Crystal record: CrMnIr2B2 (Amm2)

The starting structure is that of TiCrIr2B2 (P-62m), with Ti replaced by Mn.

Method
VASP relaxed the atoms and the lattice in PBE, with PBE PAW potentials (B, Cr_pv, Mn_pv, Ir), a 520 eV cutoff, Gaussian smearing of 0.1 eV and 4×4×9 k-points along the computed cell's own vectors. The spins are collinear and spin–orbit coupling is left out, so no moment has an orbital part. An atom's moment is the part within a sphere round it, so the atoms' moments needn't add up to the cell's. In a test, such moments on V to Ni lay typically 0.2 to 0.4 μB from measured ordered moments. In a test, a search of spin orders like the one below ended with antiparallel spins for three in four known antiferromagnets, and with parallel ones for seven in eight ferromagnets.

Computing times, on virtual CPUs of a shared Intel Xeon server
Method | k-points | Work | Runs | Total CPU time
PBE (VASP) | 4×4×9 | 1 cell of 18 atoms, relaxed | 10 | 7.4 h
A total includes any relaxation, mostly from another method's geometry, and further runs for band edges, spin states, other properties or references, whose cells and meshes can differ.

The relaxed crystal lies within 0.1 Å of the higher symmetry P-62m. In a test of crystals so near a higher symmetry, about one in twenty had stopped over 1 meV per atom short of its minimum. The PBE formation energy is against the pure elements, each relaxed by the same method, and has no fitted corrections. In a test on known compounds, such values lay typically 0.05 eV per atom from measured enthalpies, and over 0.18 in one case of ten. It doesn't show whether the crystal is stable against other compounds.

Results
Net spin moment of the 18-atom cell: PBE gives 5.86 μB
Formation energy: PBE gives −0.311 eV/atom
Volume: PBE gives 10.96 Å³ per atom

In PBE the state given has antiparallel spins that don't cancel, and no gap or one of under 0.1 eV. Its spins started with sizes of 3 μB on Cr and 4 μB on Mn. The crystal was first relaxed from a start with parallel spins, and two other patterns of signs were then tried at that geometry. The lower lay 16 meV per atom of Cr or Mn below the first state, so it was relaxed in its turn and is the one given. The first had parallel spins, with a net moment of 14.84 μB for this cell. An order that wasn't tried may lie lower. The relaxation kept the symmetry of the atoms and their starting spins. Any distortions of under 0.02 Å were then averaged out. The crystal started in the space group P-62m and ended in Amm2. That change may belong to this one state at 0 K, and need not be seen in a sample.

Structure
The crystal is orthorhombic (Amm2). Its 18-atom cell in JSON:
{"lattice_angstrom": [[8.7912, 0.0028, 0.0], [-4.3931, 7.6148, 0.0], [0.0, 0.0, 2.9459]], "species": ["B", "B", "B", "B", "B", "B", "Cr", "Cr", "Cr", "Mn", "Mn", "Mn", "Ir", "Ir", "Ir", "Ir", "Ir", "Ir"], "fractional": [[0.9994, 0.9994, 0.5], [0.0001, 0.2058, 0.5], [0.2058, 0.0001, 0.5], [0.7949, 0.7949, 0.5], [0.6652, 0.3327, 0.0], [0.3327, 0.6652, 0.0], [0.8302, 0.9992, 0.0], [0.1677, 0.1677, 0.0], [0.9992, 0.8302, 0.0], [0.0003, 0.4118, 0.0], [0.4118, 0.0003, 0.0], [0.591, 0.591, 0.0], [0.7225, 0.1817, 0.5], [0.4591, 0.2788, 0.5], [0.8201, 0.5396, 0.5], [0.2788, 0.4591, 0.5], [0.5396, 0.8201, 0.5], [0.1817, 0.7225, 0.5]]}

Spin moments in μB, in the same order of atoms:
PBE: −0.02 −0.06 −0.06 0.01 −0.01 −0.01 0.64 0.64 0.64 3.47 3.47 −3.52 0.19 0.08 0.01 0.08 0.01 0.19